Tetragonal MoPd6Zn from first principles

The starting structure is a calculated one from the Alexandria database (agm005766202).

Structure relaxed by r2SCAN in our DFT code. Also run on that structure: PBEsol+SOC (VASP). Relaxed separately: the hybrid HSE06 (our DFT code) and PBEsol (our DFT code).

Computing times, on virtual CPUs of a shared Intel Xeon server
Method | k-points | One run
r2SCAN (our DFT code) | 9×9×5 | 73 s on 1 CPU
PBEsol (our DFT code) | 9×9×5 | 46 s on 1 CPU
PBEsol+SOC (VASP) | 9×9×5 | not given
r2SCAN-L (VASP) | 9×9×5 | not given
r2SCAN+rVV10 (our DFT code) | 9×9×5 | 90 s on 1 CPU
HSE06 (our DFT code) | 7×7×4 | 71 s on 4 CPUs
One run is the wall time to compute the 8-atom cell from scratch, at fixed geometry with those k-points, plus any analysis of its bands, orbitals and charges, which differs between methods.

HSE06 tends to make a metal's bands too wide and its moments too large, so a GGA is often nearer to measurement. The density of states is a broadened average over interpolated bands, and can be 20% or more from the value at the Fermi level itself.

The crystal is tetragonal (P4/mmm). Its primitive cell in fractional coordinates:
a, b, c = 3.885, 3.885, 7.785 Å; α, β, γ = 90°, 90°, 90°
Zn 0 0 0.5
Mo 0 0 0
Pd 0.5 0.5 0
Pd 0.5 0.5 0.5
Pd 0 0.5 0.2454
Pd 0 0.5 0.7546
Pd 0.5 0 0.2454
Pd 0.5 0 0.7546

Formation energy (eV/atom): r2SCAN gives −0.228, HSE06 gives −0.308, PBEsol gives −0.248
Volume per atom (Å³): r2SCAN gives 14.68, HSE06 gives 14.66, PBEsol gives 14.39
Bulk modulus (GPa): HSE06 gives 188, PBEsol gives 207
Density of states at E_F (states/eV per atom): r2SCAN gives 0.49, HSE06 gives 0.23, PBEsol gives 0.56, PBEsol+SOC gives 0.56
Shear modulus (GPa): HSE06 gives 85, PBEsol gives 89
Debye temperature from elasticity (K): HSE06 gives 373, PBEsol gives 380
Highest phonon at Γ (cm⁻¹): r2SCAN gives 223, HSE06 gives 228, PBEsol gives 230

It has no band gap in r2SCAN, and the states at the Fermi level are mainly Mo d and Pd d. It has none in HSE06 either.

At 0 K, r2SCAN finds no imaginary vibration at the zone centre.